Crystal record: MgPdZn2 (P4/mmm)

The starting structure is a calculated one from the Alexandria database (agm001214983).

r2SCAN: meta-GGA DFT (our DFT code), gave the structure
HSE06: hybrid DFT (our DFT code), relaxed for itself

Computing times, on virtual CPUs of a shared AMD EPYC server
Method | k-points | One run
r2SCAN (our DFT code) | 10×10×9 | 22 s on 1 CPU
MS2 (GPAW) | 10×10×9 | not given
HSE06 (our DFT code) | 8×8×7 | 38 s on 2 CPUs
HISS (our DFT code) | 8×8×7 | 40 s on 2 CPUs
One run is the wall time to compute the 4-atom cell from scratch, at fixed geometry with those k-points, plus any analysis of its bands, orbitals and charges, which differs between methods.

The plasma energy is the unscreened one, from the bands' slopes on the Fermi surface, which was sampled on a fine grid of its own, and not on the k-mesh. It is not the plasmon's energy, which is shifted by transitions between bands. Among metals that have been measured, Drude fits to optical data mostly come within 10% of such values for simple and noble metals. They are up to about 40% lower for transition metals and their compounds, and lower still for strongly correlated ones. The mean over directions is a root mean square. The resistivity is only the part that phonons cause in a perfect, ordered crystal, by the Boltzmann equation with harmonic phonons and no thermal expansion. In tests, half of 74 compounds measured 1.1 to 2 times r2SCAN's value, or 1.2 to 2.1 times PBEsol's, in part from their defects. A quarter measured more, carbides often several times as much, and a few about a third less than was computed. The mean over directions is the inverse of the mean conductivity, and is near a polycrystal's value. HSE06 tends to make a metal's bands too wide and its moments too large, so a GGA is often nearer to measurement.

data_MgPdZn2
_symmetry_space_group_name_H-M 'P4/mmm'
_symmetry_Int_Tables_number 123
_cell_length_a 3.836
_cell_length_b 3.836
_cell_length_c 4.059
_cell_angle_alpha 90
_cell_angle_beta 90
_cell_angle_gamma 90
loop_
_atom_site_label
_atom_site_fract_x
_atom_site_fract_y
_atom_site_fract_z
Mg1 0 0 0
Zn1 0 0.5 0.5
Pd1 0.5 0.5 0

At 0 K, r2SCAN finds no imaginary vibration in a supercell of 192 atoms.

Method | Formation energy (eV/atom) | Volume per atom (Å³) | Resistivity from phonons at 300 K (mean over directions), in μΩ cm | Drude plasma energy (mean over directions), in eV
r2SCAN | −0.393 | 14.93 | 6.65 | 8.49
HSE06 | −0.456 | 15.35 | n/a | n/a

It has no band gap in r2SCAN. It has none in HSE06 or HISS either.